Relaxed structures: Cs5Nb2S4Br9

One point defect at a time was put into Cs5Nb2S4Br9: Br vacancy (site 3 of 3); Cs vacancy (6-fold site); H interstitial. The perfect cell has 40 atoms. Its lattice was held, and the atoms relaxed.

Cs5Nb2S4Br9 (Immm), relaxed in r2SCAN:
{"group": "Immm", "cell": {"a": 7.578, "b": 11.121, "c": 16.787}, "sites": [["Br", "2b", 0, 0.5, 0.5], ["Br", "8l", 0, 0.2543, 0.127], ["Br", "8m", 0.2422, 0.5, 0.2048], ["Cs", "2a", 0, 0, 0], ["Cs", "8l", 0, 0.2758, 0.3391], ["Nb", "4j", 0, 0.5, 0.0864], ["S", "8n", 0.2334, 0.4096, 0]]}

Cs5Nb2S4Br9 (Immm), relaxed in PBEsol:
{"group": "Immm", "cell": {"a": 7.462, "b": 10.913, "c": 16.547}, "sites": [["Br", "2b", 0, 0.5, 0.5], ["Br", "8l", 0, 0.2539, 0.1275], ["Br", "8m", 0.2432, 0.5, 0.2058], ["Cs", "2a", 0, 0, 0], ["Cs", "8l", 0, 0.2758, 0.3392], ["Nb", "4j", 0, 0.5, 0.0873], ["S", "8n", 0.2348, 0.4076, 0]]}

A neutral Br vacancy (site 3 of 3) in Cs5Nb2S4Br9 (Immm), 40-atom cell, spin-polarized, relaxed in r2SCAN:
39
Lattice="-3.7891 5.5604 -8.3937 3.7891 -5.5604 -8.3937 -7.5781 -11.1208 0" pbc="T T T"
Br -7.49 -8.356 -14.521
Cs -3.704 -8.524 -14.203
Cs -3.777 -2.502 -14.117
Br -1.796 -5.555 -13.397
Br -5.695 -5.542 -13.144
Br -1.866 0.008 -11.847
Cs -0.13 -3.151 -11.152
Cs -7.684 -7.981 -11.022
Br -4.224 -13.636 -10.811
Br -4.181 -8.617 -10.759
Br -3.769 -2.719 -10.552
Nb -3.747 0.012 -9.876
Nb -3.749 -11.142 -9.628
Cs -3.833 -5.687 -8.585
Br -0.048 -5.602 -8.458
Br -7.632 -5.512 -8.379
S -5.518 -0.991 -8.434
S -1.978 -0.996 -8.43
S -5.516 1.019 -8.428
S -1.981 1.016 -8.423
S -5.504 -12.164 -8.165
S -1.949 -12.152 -8.218
S -5.526 -10.151 -8.193
S -1.944 -10.119 -8.226
Nb -3.748 0.005 -6.983
Nb -3.715 -11.124 -6.766
Br -3.75 -2.757 -6.345
Br -3.742 2.779 -6.331
Br -3.726 -8.346 -6.18
Cs -7.48 -8.139 -5.838
Cs 0.036 -3.07 -5.724
Br -1.935 -0.007 -4.992
Br -5.576 -11.112 -4.778
Br -1.781 -5.554 -3.479
Br -5.789 -5.574 -3.351
Cs -3.83 -2.574 -2.746
Cs -3.818 -8.546 -2.649
Br 0.015 -2.821 -2.167
Cs -7.64 -10.972 -0.206

A neutral Br vacancy (site 3 of 3) in Cs5Nb2S4Br9 (Immm), 40-atom cell, spin-polarized, relaxed in PBEsol:
39
Lattice="-3.7312 5.4563 -8.2737 3.7312 -5.4563 -8.2737 -7.4624 -10.9126 0" pbc="T T T"
Br -7.376 -8.197 -14.314
Cs -3.652 -8.355 -14.002
Cs -3.725 -2.458 -13.918
Br -1.775 -5.448 -13.188
Br -5.6 -5.439 -12.943
Br -1.836 0.01 -11.697
Cs -0.118 -3.087 -10.993
Cs -7.559 -7.834 -10.867
Br -4.14 -13.397 -10.647
Br -4.102 -8.448 -10.599
Br -3.711 -2.675 -10.408
Nb -3.689 0.012 -9.751
Nb -3.7 -10.936 -9.509
Cs -3.774 -5.575 -8.448
Br -0.049 -5.493 -8.337
Br -7.521 -5.41 -8.255
S -5.444 -0.992 -8.313
S -1.936 -0.998 -8.311
S -5.441 1.024 -8.309
S -1.938 1.019 -8.305
S -5.435 -11.956 -8.055
S -1.92 -11.944 -8.114
S -5.453 -9.94 -8.081
S -1.916 -9.91 -8.121
Nb -3.689 0.007 -6.869
Nb -3.661 -10.919 -6.662
Br -3.692 -2.705 -6.246
Br -3.683 2.727 -6.234
Br -3.67 -8.191 -6.088
Cs -7.367 -7.994 -5.752
Cs 0.032 -3.01 -5.643
Br -1.896 -0.005 -4.902
Br -5.498 -10.907 -4.703
Br -1.764 -5.45 -3.446
Br -5.7 -5.472 -3.32
Cs -3.769 -2.524 -2.705
Cs -3.757 -8.389 -2.61
Br 0.016 -2.761 -2.143
Cs -7.526 -10.775 -0.184

A neutral Cs vacancy (6-fold site) in Cs5Nb2S4Br9 (Immm), 40-atom cell, relaxed in r2SCAN:
{"group": "C2/m", "cell": {"a": 13.457, "b": 16.787, "c": 13.457, "beta": 111.46}, "sites": [["Br", "4i", 0.2321, 0.5, 0.7326], ["Br", "8j", 0.1269, 0.2969, 0.1278], ["Br", "8j", 0.1278, 0.3707, 0.3725], ["Br", "8j", 0.1283, 0.127, 0.8718], ["Br", "8j", 0.1284, 0.2041, 0.6276], ["Cs", "2d", 0, 0.5, 0.5], ["Cs", "8j", 0.137, 0.1578, 0.355], ["Cs", "8j", 0.1452, 0.3408, 0.8625], ["Nb", "8j", 0.2493, 0.0893, 0.7507], ["S", "4i", 0.0898, 0, 0.6808], ["S", "4i", 0.0907, 0.5, 0.1816], ["S", "4i", 0.1808, 0.5, 0.09], ["S", "4i", 0.1813, 0, 0.5905]]}

A neutral Cs vacancy (6-fold site) in Cs5Nb2S4Br9 (Immm), 40-atom cell, relaxed in PBEsol:
{"group": "C2/m", "cell": {"a": 13.22, "b": 16.547, "c": 13.22, "beta": 111.27}, "sites": [["Br", "4i", 0.2316, 0.5, 0.7322], ["Br", "8j", 0.1265, 0.2961, 0.127], ["Br", "8j", 0.1271, 0.205, 0.6269], ["Br", "8j", 0.1272, 0.1272, 0.8726], ["Br", "8j", 0.1282, 0.3707, 0.3727], ["Cs", "2d", 0, 0.5, 0.5], ["Cs", "8j", 0.1373, 0.158, 0.3546], ["Cs", "8j", 0.1454, 0.3405, 0.8624], ["Nb", "8j", 0.2488, 0.0898, 0.7506], ["S", "4i", 0.0874, 0, 0.6814], ["S", "4i", 0.0893, 0.5, 0.1816], ["S", "4i", 0.1806, 0, 0.5886], ["S", "4i", 0.1819, 0.5, 0.0882]]}

A neutral H interstitial in Cs5Nb2S4Br9 (Immm), 40-atom cell, spin-polarized, relaxed in r2SCAN:
41
Lattice="-3.7891 5.5604 -8.3937 3.7891 -5.5604 -8.3937 -7.5781 -11.1208 0" pbc="T T T"
Br -0.031 -2.493 -14.43
Cs -3.6 -8.697 -14.191
Cs -3.864 -2.403 -14.077
Br -5.72 -5.567 -13.384
Br -1.851 -5.372 -13.291
Br -5.628 -11.161 -11.857
Br -1.969 0.059 -11.8
Cs -7.523 -8.038 -11.178
Cs 0.002 -3.001 -10.957
Br -3.769 -8.484 -10.66
Br -3.78 -2.591 -10.444
Nb -3.783 -11.163 -9.873
Nb -3.8 0.136 -9.894
Cs -3.779 -5.663 -8.744
Br -7.62 -5.599 -8.5
Br 0.06 -5.621 -8.455
S -5.561 1.215 -8.459
S -2.04 1.232 -8.459
S -5.565 -12.125 -8.404
S -2.021 -12.147 -8.4
S -5.546 -10.112 -8.433
S -2.018 -10.135 -8.432
S -5.441 -0.806 -8.235
S -2.143 -0.792 -8.238
Nb -3.788 -11.12 -6.969
Nb -3.798 0.432 -6.829
Br -3.801 -13.854 -6.294
Br -3.775 -8.383 -6.318
H -3.792 -1.202 -6.323
Br -3.744 -3.708 -6.089
Cs -0.158 -3.059 -5.81
Cs -7.514 -7.958 -5.713
Br -5.637 -11.114 -4.994
Br -1.961 0.204 -4.905
Br -5.722 -5.641 -3.416
Br -1.848 -5.539 -3.359
Cs -3.832 -2.458 -2.86
Cs -3.807 -8.664 -2.744
Br -0.021 -2.737 -2.263
Br -7.594 -8.316 -2.152
Cs -7.57 -11.092 -0.052

A neutral H interstitial in Cs5Nb2S4Br9 (Immm), 40-atom cell, spin-polarized, relaxed in PBEsol:
41
Lattice="-3.7312 5.4563 -8.2737 3.7312 -5.4563 -8.2737 -7.4624 -10.9126 0" pbc="T T T"
Br -0.023 -2.436 -14.199
Cs -3.551 -8.525 -13.988
Cs -3.774 -2.367 -13.857
Br -5.623 -5.461 -13.182
Br -1.822 -5.302 -13.11
Br -5.554 -10.953 -11.697
Br -1.926 0.051 -11.657
Cs -7.418 -7.886 -11.014
Cs -0.002 -2.967 -10.803
Br -3.719 -8.31 -10.511
Br -3.724 -2.556 -10.284
Nb -3.729 -10.95 -9.752
Nb -3.739 0.136 -9.755
Cs -3.718 -5.553 -8.571
Br -7.501 -5.492 -8.371
S -5.493 1.229 -8.361
S -1.985 1.242 -8.361
S -5.485 -11.92 -8.281
S -1.984 -11.936 -8.282
S -5.47 -9.901 -8.311
S -1.983 -9.917 -8.313
Br 0.053 -5.514 -8.31
S -5.373 -0.799 -8.128
S -2.093 -0.788 -8.13
Nb -3.729 -10.91 -6.849
Nb -3.737 0.439 -6.762
H -3.732 -1.243 -6.294
Br -3.738 -13.595 -6.198
Br -3.719 -8.222 -6.211
Br -3.706 -3.599 -5.969
Cs -0.162 -3.009 -5.715
Cs -7.425 -7.824 -5.632
Br -5.558 -10.907 -4.908
Br -1.927 0.167 -4.84
Br -5.63 -5.526 -3.389
Br -1.828 -5.434 -3.343
Cs -3.767 -2.401 -2.79
Cs -3.742 -8.497 -2.698
Br -0.014 -2.672 -2.237
Br -7.476 -8.166 -2.128
Cs -7.457 -10.89 -0.039
